Computed properties of Ru3Co5Si8 (Cm)

This crystal was built from Pt3Ni5Si8 (Cm; itself made from NiSi by substitution) by replacing Ni by Co, then replacing Pt by Ru.

We optimised the atoms and lattice with plane-wave PBE, keeping the symmetry. We then ran r2SCAN on the result. For comparison we relaxed it with the machine-learned potential MACE-MPA-0.

Computing times, on virtual CPUs of a shared Intel Xeon (Granite Rapids) server
Method | k-points | One run
PBE | 5×5×6 | 2 min on 16 CPUs
r2SCAN | 5×5×6 | 8.3 min on 4 CPUs
MACE-MPA-0 | n/a | under 1 s on 1 CPU
One run is the wall time to compute the 16-atom cell from scratch, at fixed geometry with those k-points, plus any analysis of its bands, orbitals and charges, which differs between methods.

The density of states is a broadened average over interpolated bands, and can be 20% or more from the value at the Fermi level itself. The spins were started parallel, and another order may lie lower.

The crystal is monoclinic (Cm). Its primitive cell in extended XYZ format, in Å:
16
Lattice="6.1902 2.9194 0.0099 6.1902 -2.9194 0.0099 -0.0103 0 -5.5231" pbc="T T T"
Si 7.392 -1.444 -4.431
Si 8.042 0 -1.074
Si 5.012 -1.434 -1.754
Si 10.463 0 -3.714
Si 7.392 1.444 -4.431
Si 1.857 0 -1.091
Si 5.012 1.434 -1.754
Si 4.3 0 -3.762
Co 6.503 0 -2.787
Co 8.97 -1.46 -2.716
Co 5.884 0 -0.023
Co 0.284 0 -2.793
Co 8.97 1.46 -2.716
Ru 3.413 1.451 -5.485
Ru 12.054 0 -0.01
Ru 3.413 -1.451 -5.485

At 0 K, MACE-MPA-0 finds no imaginary vibration in a supercell of 32 atoms.

Formation energy (eV/atom): PBE gives −0.518, MACE-MPA-0 gives −0.522
Spin moment per atom (μB): PBE gives 0.05, r2SCAN gives 0.10
Volume per atom (Å³): PBE gives 12.48, MACE-MPA-0 gives 12.50
Bulk modulus (GPa): MACE-MPA-0 gives 181
Density of states within 0.4 eV of E_F (states/eV per atom): PBE gives 0.52, r2SCAN gives 0.38

It has no band gap in PBE, and the states at the Fermi level are mainly Co d and Ru d.